Relaxed structures: Ag2HgSnSe4

In Ag2HgSnSe4, one Sn atom in 4 was replaced by Al or Pb. All runs used one cell of 32 atoms, in which the atoms and the lattice relaxed.

Ag2HgSnSe4 (Pmn21), relaxed in r2SCAN+rVV10:
{"group": "Pmn2_1", "cell": {"a": 8.394, "b": 7.446, "c": 7.074}, "sites": [["Ag", "4b", 0.244, 0.1783, 0.9998], ["Hg", "2a", 0, 0.3524, 0.5287], ["Se", "2a", 0, 0.3482, 0.1461], ["Se", "2a", 0, 0.6833, 0.6584], ["Se", "4b", 0.2447, 0.8429, 0.133], ["Sn", "2a", 0, 0.6676, 0.0201]]}

Ag2HgSnSe4 (Pmn21), relaxed in HSE06:
{"group": "Pmn2_1", "cell": {"a": 8.479, "b": 7.546, "c": 7.099}, "sites": [["Ag", "4b", 0.2462, 0.1714, 0.0058], ["Hg", "2a", 0, 0.3531, 0.5218], ["Se", "2a", 0, 0.3501, 0.142], ["Se", "2a", 0, 0.6778, 0.6598], ["Se", "4b", 0.2435, 0.8349, 0.1324], ["Sn", "2a", 0, 0.6657, 0.0191]]}

Ag2HgSnSe4 (Pmn21), relaxed in HISS+SOC:
{"group": "Pmn2_1", "cell": {"a": 8.398, "b": 7.529, "c": 7.061}, "sites": [["Ag", "4b", 0.2465, 0.1699, 0.0065], ["Hg", "2a", 0, 0.352, 0.521], ["Se", "2a", 0, 0.3517, 0.1434], ["Se", "2a", 0, 0.674, 0.66], ["Se", "4b", 0.244, 0.8333, 0.1315], ["Sn", "2a", 0, 0.665, 0.0186]]}

Al substituting for Sn in Ag2HgSnSe4 (Pmn21), 1 in 4, relaxed in r2SCAN:
32
Lattice="0 7.4941 -7.0768 0 -7.4815 -7.0635 -8.346 0.0063 -7.0701" pbc="T T T"
Ag -6.261 1.362 -17.638
Se -6.232 -1.174 -16.742
Ag -6.358 -1.251 -14.117
Ag -2.041 -1.33 -14.085
Hg -4.275 2.584 -13.926
Se -6.293 -6.291 -13.185
Se -6.439 1.25 -13.226
Se -2.053 1.197 -13.192
Se -4.215 -2.39 -13.046
Hg 0 -2.615 -10.592
Ag -6.231 1.346 -10.627
Ag -2.085 1.356 -10.568
Sn -4.175 -2.471 -10.478
Sn -4.171 5.017 -10.485
Se -2.114 -1.18 -9.672
Se -2.137 6.333 -9.653
Se -4.169 -4.864 -9.592
Se -6.209 -1.155 -9.646
Se -4.178 2.624 -9.599
Se 0 2.388 -9.354
Ag -6.305 -1.337 -7.015
Ag -1.988 -1.257 -7.047
Sn 0 -4.985 -6.923
Al 0 2.482 -6.943
Hg -4.071 2.578 -6.855
Se -1.907 1.243 -6.156
Se 0 4.746 -6.167
Se 0 -2.616 -5.99
Se -4.131 -2.397 -5.976
Ag -2.115 1.34 -3.557
Hg 0 -2.686 -3.243
Se 0 2.428 -2.422

Al substituting for Sn in Ag2HgSnSe4 (Pmn21), 1 in 4, relaxed in PBEsol:
32
Lattice="0 7.3768 -6.9998 0 -7.3658 -6.9882 -8.3138 0.0055 -6.994" pbc="T T T"
Ag -6.243 1.323 -17.432
Se -6.22 -1.147 -16.533
Ag -2.041 -1.298 -13.923
Ag -6.316 -1.219 -13.948
Hg -4.238 2.541 -13.807
Se -6.397 1.232 -13.066
Se -6.254 -6.206 -13.015
Se -2.06 1.165 -13.021
Se -4.195 -2.334 -12.946
Hg 0 -2.561 -10.466
Ag -6.219 1.301 -10.5
Sn -4.158 -2.443 -10.369
Ag -2.071 1.318 -10.438
Sn -4.156 4.928 -10.375
Se -4.149 -4.856 -9.506
Se -2.094 -1.152 -9.539
Se -6.199 -1.132 -9.517
Se -4.165 2.515 -9.512
Se -2.115 6.239 -9.522
Se 0 2.339 -9.288
Ag -1.998 -1.225 -6.954
Sn 0 -4.909 -6.852
Ag -6.272 -1.304 -6.929
Al 0 2.454 -6.872
Hg -4.076 2.535 -6.813
Se -1.917 1.226 -6.072
Se 0 4.728 -6.104
Se -4.119 -2.339 -5.952
Se 0 -2.516 -5.948
Ag -2.095 1.296 -3.506
Hg 0 -2.625 -3.249
Se 0 2.367 -2.436

Al substituting for Sn in Ag2HgSnSe4 (Pmn21), 1 in 4, relaxed in HSE06:
32
Lattice="0 7.5138 -7.0772 0 -7.4999 -7.0626 -8.3857 0.007 -7.0699" pbc="T T T"
Ag -6.302 1.347 -17.613
Se -6.253 -1.206 -16.74
Ag -2.053 -1.307 -14.062
Ag -6.351 -1.227 -14.087
Hg -4.294 2.581 -13.961
Se -6.329 -6.268 -13.186
Se -2.056 1.239 -13.194
Se -6.468 1.287 -13.228
Se -4.222 -2.427 -13.037
Hg 0 -2.612 -10.594
Ag -6.278 1.315 -10.608
Sn -4.193 -2.486 -10.481
Ag -2.084 1.34 -10.543
Sn -4.192 5.021 -10.489
Se -2.133 -1.213 -9.67
Se -2.15 6.307 -9.656
Se -4.182 -4.876 -9.603
Se -6.235 -1.199 -9.649
Se -4.203 2.631 -9.61
Se 0 2.429 -9.36
Ag -6.332 -1.314 -6.992
Ag -2.035 -1.234 -7.018
Sn 0 -4.987 -6.929
Al 0 2.508 -6.948
Hg -4.091 2.574 -6.891
Se -1.918 1.28 -6.158
Se 0 4.771 -6.158
Se 0 -2.613 -6.018
Se -4.163 -2.434 -5.967
Ag -2.108 1.308 -3.538
Hg 0 -2.69 -3.304
Se 0 2.459 -2.418

Pb substituting for Sn in Ag2HgSnSe4 (Pmn21), 1 in 4, relaxed in r2SCAN:
32
Lattice="0 7.5066 -7.1084 0 -7.5143 -7.1165 -8.5019 -0.0038 -7.1124" pbc="T T T"
Ag -6.318 1.304 -17.787
Se -6.304 -1.203 -16.815
Ag -6.366 -1.342 -14.186
Ag -2.083 -1.304 -14.218
Hg -4.267 2.609 -14.023
Se -6.441 -6.298 -13.3
Se -2.061 1.213 -13.296
Se -6.362 1.139 -13.224
Se -4.22 -2.417 -13.095
Ag -2.184 1.308 -10.675
Ag -6.324 1.311 -10.608
Hg 0 -2.601 -10.48
Sn -4.251 -2.508 -10.526
Sn -4.251 5.003 -10.522
Se -6.335 -1.229 -9.731
Se -2.198 -1.199 -9.702
Se -2.167 6.282 -9.727
Se -4.262 -4.898 -9.64
Se 0 2.356 -9.646
Se -4.24 2.612 -9.636
Ag -6.419 -1.3 -7.106
Ag -2.136 -1.339 -7.074
Sn 0 -4.993 -7.001
Pb 0 2.509 -6.971
Hg -4.235 2.613 -6.91
Se 0 -2.593 -6.14
Se -2.14 1.143 -6.112
Se 0 5.008 -6.059
Se -4.282 -2.413 -5.982
Ag -2.178 1.315 -3.495
Hg 0 -2.671 -3.423
Se 0 2.416 -2.45

Pb substituting for Sn in Ag2HgSnSe4 (Pmn21), 1 in 4, relaxed in PBEsol:
32
Lattice="0 7.3895 -7.0248 0 -7.3941 -7.0296 -8.4688 -0.0023 -7.0272" pbc="T T T"
Ag -6.301 1.288 -17.563
Se -6.296 -1.167 -16.597
Ag -6.343 -1.318 -14.013
Ag -2.086 -1.281 -14.033
Hg -4.254 2.565 -13.867
Se -6.398 -6.207 -13.12
Se -2.071 1.185 -13.117
Se -4.209 -2.349 -12.978
Se -6.328 1.112 -13.05
Ag -6.313 1.287 -10.475
Ag -2.168 1.291 -10.536
Hg 0 -2.554 -10.36
Sn -4.233 -2.474 -10.401
Sn -4.236 4.918 -10.398
Se -6.322 -1.194 -9.591
Se -2.173 -1.165 -9.57
Se 0 2.297 -9.566
Se -2.146 6.197 -9.588
Se -4.241 -4.882 -9.537
Se -4.228 2.51 -9.534
Ag -6.382 -1.279 -7.006
Ag -2.125 -1.316 -6.986
Sn 0 -4.907 -6.911
Pb 0 2.48 -6.889
Hg -4.215 2.567 -6.84
Se 0 -2.49 -6.07
Se -4.259 -2.347 -5.951
Se -2.141 1.114 -6.022
Se 0 4.991 -5.997
Hg 0 -2.614 -3.381
Ag -2.156 1.289 -3.448
Se 0 2.352 -2.457

Pb substituting for Sn in Ag2HgSnSe4 (Pmn21), 1 in 4, relaxed in r2SCAN+rVV10:
32
Lattice="0 7.4466 -7.0801 0 -7.4553 -7.0893 -8.4343 -0.0043 -7.0847" pbc="T T T"
Ag -6.253 1.314 -17.742
Se -6.259 -1.172 -16.752
Ag -6.322 -1.354 -14.152
Ag -2.06 -1.314 -14.188
Hg -4.238 2.596 -13.946
Se -6.382 -6.268 -13.256
Se -2.052 1.183 -13.251
Se -6.308 1.11 -13.174
Se -4.184 -2.383 -13.041
Ag -2.181 1.318 -10.658
Ag -6.267 1.318 -10.583
Sn -4.217 -2.487 -10.479
Sn -4.218 4.964 -10.474
Hg 0 -2.583 -10.418
Se -6.295 -1.204 -9.7
Se -2.176 -1.168 -9.667
Se -2.139 6.247 -9.696
Se -4.227 -4.864 -9.581
Se 0 2.31 -9.601
Se -4.207 2.587 -9.577
Ag -6.375 -1.309 -7.103
Ag -2.112 -1.35 -7.067
Sn 0 -4.955 -6.969
Pb 0 2.491 -6.936
Hg -4.196 2.6 -6.861
Se 0 -2.568 -6.096
Se -2.126 1.114 -6.089
Se -4.25 -2.378 -5.956
Se 0 4.976 -6.014
Ag -2.167 1.322 -3.499
Hg 0 -2.67 -3.39
Se 0 2.386 -2.439

Pb substituting for Sn in Ag2HgSnSe4 (Pmn21), 1 in 4, relaxed in HSE06:
32
Lattice="0 7.5439 -7.1034 0 -7.5574 -7.1177 -8.5148 -0.0068 -7.1105" pbc="T T T"
Ag -6.336 1.272 -17.752
Se -6.317 -1.259 -16.827
Ag -6.38 -1.321 -14.172
Ag -2.096 -1.286 -14.19
Hg -4.262 2.644 -14.055
Se -6.451 -6.302 -13.298
Se -2.064 1.249 -13.291
Se -6.383 1.194 -13.241
Se -4.235 -2.453 -13.082
Ag -6.344 1.276 -10.59
Ag -2.179 1.279 -10.641
Hg 0 -2.651 -10.495
Sn -4.258 -2.535 -10.53
Sn -4.257 5.016 -10.523
Se -4.263 -4.915 -9.652
Se -6.339 -1.276 -9.733
Se -2.198 -1.252 -9.716
Se -2.176 6.275 -9.726
Se 0 2.399 -9.61
Se -4.252 2.636 -9.645
Ag -6.419 -1.279 -7.079
Ag -2.135 -1.314 -7.061
Sn 0 -5.02 -6.995
Pb 0 2.528 -6.972
Hg -4.252 2.651 -6.944
Se 0 -2.631 -6.139
Se -2.132 1.2 -6.13
Se 0 4.992 -6.066
Se -4.28 -2.446 -5.972
Ag -2.171 1.283 -3.479
Hg 0 -2.689 -3.446
Se 0 2.44 -2.428

Pb substituting for Sn in Ag2HgSnSe4 (Pmn21), 1 in 4, relaxed in HISS+SOC:
32
Lattice="0 7.5253 -7.0634 0 -7.5375 -7.0761 -8.4286 -0.0061 -7.0698" pbc="T T T"
Ag -6.273 1.254 -17.644
Se -6.26 -1.272 -16.74
Ag -6.322 -1.3 -14.091
Ag -2.081 -1.269 -14.105
Hg -4.215 2.646 -13.983
Se -6.381 -6.272 -13.227
Se -6.319 1.215 -13.179
Se -2.048 1.26 -13.22
Se -4.198 -2.466 -13
Ag -2.156 1.26 -10.574
Sn -4.215 -2.536 -10.47
Ag -6.282 1.261 -10.531
Sn -4.214 4.996 -10.464
Hg 0 -2.653 -10.444
Se -6.277 -1.284 -9.684
Se -2.169 -1.266 -9.67
Se -2.151 6.247 -9.678
Se -4.218 -4.89 -9.585
Se -4.21 2.641 -9.579
Se 0 2.418 -9.539
Sn 0 -5 -6.953
Ag -6.348 -1.263 -7.035
Ag -2.107 -1.293 -7.021
Pb 0 2.53 -6.934
Hg -4.214 2.652 -6.913
Se 0 -2.639 -6.085
Se -2.11 1.221 -6.109
Se 0 4.956 -6.026
Se -4.231 -2.46 -5.93
Ag -2.146 1.267 -3.462
Hg 0 -2.681 -3.424
Se 0 2.454 -2.405
